Computed properties of TaNb2Ni6Al3 (P-3m1)

TaNb2Ni6Al3 was built from TaNb2Ru6Al3 (P-3m1; itself made from NbRu2Al by substitution) by replacing Ru by Ni.

Structure relaxed by r2SCAN in the program VASP. Relaxed separately: PBEsol (VASP) and the machine-learned potential MACE-MPA-0.

Computing times, on virtual CPUs of a shared Intel Xeon server
Method | k-points | One run
r2SCAN (VASP) | 9×9×3 | 3.5 min on 4 CPUs
PBEsol (VASP) | 9×9×3 | 3 min on 1 CPU
LAK (VASP) | 9×9×3 | 8.6 min on 2 CPUs
MACE-MPA-0 | n/a | under 1 s on 1 CPU
One run is the wall time to compute the 12-atom cell from scratch, at fixed geometry with those k-points, plus any analysis of its bands, orbitals and charges, which differs between methods.

The properties listed below are for a state with no moment on Ni. The density of states is a broadened average over interpolated bands, and can be 20% or more from the value at the Fermi level itself.

data_TaNb2Ni6Al3
_symmetry_space_group_name_H-M 'P-3m1'
_symmetry_Int_Tables_number 164
_cell_length_a 4.201
_cell_length_b 4.201
_cell_length_c 10.294
_cell_angle_alpha 90
_cell_angle_beta 90
_cell_angle_gamma 120
loop_
_atom_site_label
_atom_site_fract_x
_atom_site_fract_y
_atom_site_fract_z
Al1 0 0 0
Al2 0.6667 0.3333 0.333
Nb1 0.3333 0.6667 0.1664
Ni1 0.6667 0.3333 0.0829
Ni2 0 0 0.2519
Ni3 0.3333 0.6667 0.4191
Ta1 0 0 0.5

At 0 K, MACE-MPA-0 finds it unstable, with imaginary vibration in a supercell of 48 atoms (down to 33i cm⁻¹).

Formation energy (eV/atom): r2SCAN gives −0.469, PBEsol gives −0.464, MACE-MPA-0 gives −0.430
Volume per atom (Å³): r2SCAN gives 13.11, PBEsol gives 12.98, MACE-MPA-0 gives 13.44
Bulk modulus (GPa): MACE-MPA-0 gives 180
Density of states within 0.4 eV of E_F (states/eV per atom): r2SCAN gives 0.62, PBEsol gives 0.67

It has no band gap in r2SCAN, and the states at the Fermi level are mainly Ni d.